Relaxed structures: In5Cl3I2

Films of In5Cl3I2 with (010) faces were cut to different thicknesses. Each has the bulk's composition, and bare surfaces. Indices refer to the conventional cell of the ordered crystal (C2/m). The in-plane lattice was held at the bulk's, and all atoms relaxed.

In5Cl3I2 (C2/m), relaxed in PBEsol (GPAW) (doubtful: it relaxed to a cell whose proportions differ from the given one's by over 8%):
{"group": "C2/m", "cell": {"a": 15.546, "b": 4.783, "c": 10.979, "beta": 125.47}, "sites": [["Cl", "2d", 0, 0.5, 0.5], ["Cl", "4i", 0.1252, 0, 0.8515], ["I", "4i", 0.1356, 0.5, 0.2607], ["In", "2a", 0, 0, 0], ["In", "4i", 0.0911, 0, 0.432], ["In", "4i", 0.2151, 0.5, 0.8001]]}

In5Cl3I2 (C2/m), relaxed in r2SCAN (VASP):
{"group": "C2/m", "cell": {"a": 16.292, "b": 4.828, "c": 11.316, "beta": 125.52}, "sites": [["Cl", "2d", 0, 0.5, 0.5], ["Cl", "4i", 0.1192, 0, 0.8478], ["I", "4i", 0.137, 0.5, 0.2601], ["In", "2a", 0, 0, 0], ["In", "4i", 0.0907, 0, 0.4271], ["In", "4i", 0.2045, 0.5, 0.7955]]}

The (010) surface of In5Cl3I2 (C2/m), 4.8 Å film, relaxed in HSE06 (VASP):
20
Lattice="13.5989 -0.0414 0 -1.8026 11.6919 0 0 0 15.3865" pbc="T T F"
In 5.898 5.825 6.299
In 7.709 2.015 6.427
In 1.812 4.363 6.359
In 9.984 7.288 6.359
In 4.087 9.635 6.427
Cl 4.816 2.99 6.842
Cl 6.98 8.661 6.842
Cl -0.901 5.846 7.097
I 11.016 0.983 7.336
I 0.781 10.667 7.336
I 8.481 4.801 8.05
I 3.315 6.85 8.05
Cl 6.799 -0.021 8.289
Cl 1.082 2.835 8.545
Cl 10.714 8.815 8.545
In 4.086 1.463 9.028
In 11.788 3.768 8.959
In 0.008 7.882 8.959
In 7.71 10.188 9.028
In 0 0 9.087

The (010) surface of In5Cl3I2 (C2/m), 4.8 Å film, relaxed in PBEsol (GPAW):
20
Lattice="12.7968 -0.0052 0 -1.6668 10.84 0 0 0 15.3865" pbc="T T F"
In 5.565 5.417 6.028
In 1.781 3.956 6.193
In 9.349 6.878 6.193
In 7.243 1.605 6.448
In 3.887 9.23 6.448
Cl -0.833 5.42 6.739
Cl 4.511 2.683 6.812
Cl 6.619 8.152 6.812
I 10.413 0.976 7.514
I 0.717 9.859 7.514
I 7.948 4.436 7.872
I 3.182 6.398 7.872
Cl 6.398 -0.003 8.648
Cl 1.054 2.735 8.575
Cl 10.076 8.1 8.575
In 11.119 3.807 8.938
In 0.011 7.028 8.938
In 3.784 1.461 9.193
In 7.346 9.374 9.193
In 0 0 9.358

The (010) surface of In5Cl3I2 (C2/m), 4.8 Å film, relaxed in r2SCAN (VASP):
20
Lattice="13.3552 0.0877 0 -1.6607 11.2173 0 0 0 15.3865" pbc="T T F"
In 5.847 5.652 6.162
In 1.872 4.2 6.269
In 9.822 7.105 6.269
In 7.534 1.935 6.363
In 4.16 9.37 6.363
Cl 4.714 2.865 6.858
Cl 6.98 8.44 6.858
Cl -0.83 5.609 7.048
I 10.907 1.062 7.366
I 0.788 10.243 7.366
I 8.296 4.678 8.021
I 3.399 6.627 8.021
Cl 6.678 0.044 8.339
Cl 1.133 2.788 8.529
Cl 10.562 8.517 8.529
In 11.668 3.805 9.024
In 0.026 7.5 9.024
In 3.975 1.453 9.117
In 7.72 9.852 9.117
In 0 0 9.225

The (010) surface of In5Cl3I2 (C2/m), 7.2 Å film, relaxed in HSE06 (VASP) (doubtful: the cell's symmetry or starting geometry may have kept it from a lower structure):
30
Lattice="13.5989 -0.0414 0 -1.8026 11.6919 0 0 0 17.773" pbc="T T F"
Cl -0.901 5.846 5.685
In 7.192 1.837 6.581
In 5.898 5.825 6.611
In 4.604 9.813 6.581
I 11.135 1.58 6.795
Cl 4.637 2.919 6.832
In 1.487 5.634 6.839
In 10.31 6.017 6.839
Cl 7.159 8.732 6.832
I 0.661 10.07 6.795
In 0 0 8.887
Cl 6.799 -0.021 8.887
In 3.163 1.579 8.887
In 11.381 3.648 8.887
Cl 0.626 3.686 8.887
I 7.631 4.202 8.887
I 4.166 7.449 8.887
In 0.415 8.003 8.887
Cl 11.17 7.965 8.887
In 8.633 10.072 8.887
Cl 4.637 2.919 10.941
In 1.487 5.634 10.934
In 10.31 6.017 10.934
Cl 7.159 8.732 10.941
I 11.135 1.58 10.978
I 0.661 10.07 10.978
In 7.192 1.837 11.192
In 5.898 5.825 11.162
In 4.604 9.813 11.192
Cl -0.901 5.846 12.088

The (010) surface of In5Cl3I2 (C2/m), 7.2 Å film, relaxed in PBEsol (GPAW) (doubtful: the cell's symmetry or starting geometry may have kept it from a lower structure):
30
Lattice="12.7968 -0.0052 0 -1.6668 10.84 0 0 0 17.773" pbc="T T F"
Cl -0.833 5.42 5.75
In 6.83 1.66 6.536
In 5.565 5.417 6.536
In 4.299 9.175 6.536
I 10.332 1.584 6.771
Cl 4.214 2.701 6.804
In 1.59 5.201 6.824
In 9.54 5.634 6.824
Cl 6.916 8.134 6.804
I 0.798 9.251 6.771
In 0 0 8.887
Cl 6.398 -0.003 8.887
In 3.01 1.261 8.887
Cl 0.675 3.298 8.887
In 10.737 3.603 8.887
I 7.139 3.87 8.887
I 3.991 6.965 8.887
In 0.393 7.232 8.887
Cl 10.455 7.537 8.887
In 8.12 9.573 8.887
In 1.59 5.201 10.949
In 9.54 5.634 10.949
I 10.332 1.584 11.002
Cl 4.214 2.701 10.969
Cl 6.916 8.134 10.969
I 0.798 9.251 11.002
In 6.83 1.66 11.237
In 5.565 5.417 11.237
In 4.299 9.175 11.237
Cl -0.833 5.42 12.023

The (010) surface of In5Cl3I2 (C2/m), 7.2 Å film, relaxed in r2SCAN (VASP) (doubtful: the cell's symmetry or starting geometry may have kept it from a lower structure):
30
Lattice="13.3552 0.0877 0 -1.6607 11.2173 0 0 0 17.773" pbc="T T F"
Cl -0.83 5.609 5.748
In 7.079 1.791 6.545
In 4.615 9.514 6.545
In 5.847 5.652 6.561
I 10.911 1.718 6.752
In 1.58 5.381 6.835
In 10.114 5.924 6.835
I 0.783 9.587 6.752
Cl 4.518 2.81 6.859
Cl 7.176 8.495 6.859
In 0 0 8.887
Cl 6.678 0.044 8.887
In 3.122 1.403 8.887
Cl 0.657 3.463 8.887
In 11.214 3.728 8.887
I 7.503 4.081 8.887
I 4.191 7.224 8.887
In 0.481 7.577 8.887
Cl 11.038 7.842 8.887
In 8.572 9.902 8.887
Cl 4.518 2.81 10.914
In 1.58 5.381 10.939
In 10.114 5.924 10.939
Cl 7.176 8.495 10.914
I 10.911 1.718 11.021
I 0.783 9.587 11.021
In 7.079 1.791 11.228
In 5.847 5.652 11.212
In 4.615 9.514 11.228
Cl -0.83 5.609 12.025

The (010) surface of In5Cl3I2 (C2/m), 9.5 Å film, relaxed in HSE06 (VASP):
40
Lattice="13.5989 -0.0414 0 -1.8026 11.6919 0 0 0 20.1596" pbc="T T F"
In 7.721 2.277 6.232
In 4.075 9.374 6.232
In 5.898 5.825 6.302
In 1.937 4.364 6.472
In 9.859 7.287 6.472
Cl 4.732 3.077 6.85
Cl 7.064 8.573 6.85
I 10.984 1.464 7.098
I 0.812 10.186 7.098
Cl -0.901 5.846 7.245
Cl 6.799 -0.021 7.654
I 8.229 4.891 8.366
I 3.567 6.76 8.366
Cl 1.244 2.81 8.646
Cl 10.552 8.841 8.646
In 0 0 8.919
In 4.061 1.158 8.862
In 7.735 10.492 8.862
In 11.696 3.843 9.093
In 0.1 7.807 9.093
In 7.801 1.941 11.066
In 3.996 9.71 11.066
In 5.898 5.825 11.24
In 1.837 4.667 11.297
In 9.959 6.984 11.297
Cl 4.654 3.015 11.514
Cl 7.142 8.635 11.514
I 11.268 0.893 11.794
I 0.529 10.757 11.794
Cl -0.901 5.846 12.506
Cl 6.799 -0.021 12.915
I 8.513 4.319 13.062
I 3.283 7.331 13.062
Cl 1.166 2.748 13.309
Cl 10.63 8.902 13.309
In 3.961 1.462 13.688
In 7.836 10.189 13.688
In 0 0 13.858
In 11.776 3.507 13.927
In 0.021 8.143 13.927

The (010) surface of In5Cl3I2 (C2/m), 9.5 Å film, relaxed in PBEsol (GPAW):
40
Lattice="12.7968 -0.0052 0 -1.6668 10.84 0 0 0 20.1596" pbc="T T F"
In 7.323 2.427 6.122
In 3.807 8.408 6.122
In 5.565 5.417 6.383
In 1.924 4.241 6.487
In 9.206 6.594 6.487
Cl 4.44 2.797 6.99
Cl 6.69 8.038 6.99
Cl 6.398 -0.003 7.182
I 10.278 1.529 7.244
Cl -0.833 5.42 7.191
I 0.852 9.306 7.244
Cl 1.24 2.666 8.622
I 7.687 4.544 8.615
I 3.443 6.291 8.615
Cl 9.89 8.169 8.622
In 0 0 8.923
In 4.135 0.834 8.985
In 6.994 10.001 8.985
In 11.278 3.681 9.31
In -0.148 7.154 9.31
In 7.084 1.731 10.849
In 4.046 9.104 10.849
In 1.429 4.583 11.175
In 5.565 5.417 11.237
In 9.7 6.252 11.175
I 10.674 0.869 11.545
Cl 4.325 2.751 11.538
Cl 6.805 8.084 11.538
I 0.456 9.966 11.545
I 8.084 3.883 12.916
I 3.046 6.952 12.916
Cl 6.398 -0.003 12.969
Cl -0.833 5.42 12.978
Cl 1.125 2.62 13.17
Cl 10.005 8.214 13.17
In 3.641 1.177 13.672
In 7.489 9.658 13.672
In 0 0 13.777
In 11.039 2.985 14.037
In 0.091 7.85 14.037

The (010) surface of In5Cl3I2 (C2/m), 9.5 Å film, relaxed in r2SCAN (VASP):
40
Lattice="13.3552 0.0877 0 -1.6607 11.2173 0 0 0 20.1596" pbc="T T F"
In 7.61 2.287 6.107
In 4.084 9.018 6.107
In 5.847 5.652 6.232
In 1.988 4.213 6.36
In 9.707 7.092 6.36
Cl 4.707 2.974 6.936
Cl 6.987 8.331 6.936
I 10.845 1.489 7.144
I 0.849 9.816 7.144
Cl -0.83 5.609 7.183
Cl 6.678 0.044 7.547
I 8.156 4.754 8.3
I 3.539 6.551 8.3
Cl 1.305 2.701 8.549
Cl 10.389 8.604 8.549
In 0 0 9.041
In 4.089 1.066 8.961
In 7.605 10.239 8.961
In 11.653 3.832 9.137
In 0.041 7.473 9.137
In 7.549 1.908 11.022
In 4.145 9.397 11.022
In 5.847 5.652 11.119
In 1.758 4.587 11.198
In 9.937 6.718 11.198
Cl 4.542 2.952 11.61
Cl 7.153 8.353 11.61
I 11.047 0.987 11.86
I 0.648 10.318 11.86
Cl -0.83 5.609 12.612
Cl 6.678 0.044 12.977
I 8.357 4.251 13.016
I 3.337 7.054 13.016
Cl 1.14 2.678 13.224
Cl 10.555 8.627 13.224
In 3.86 1.44 13.799
In 7.835 9.865 13.799
In 0 0 13.927
In 11.592 3.453 14.053
In 0.102 7.852 14.053
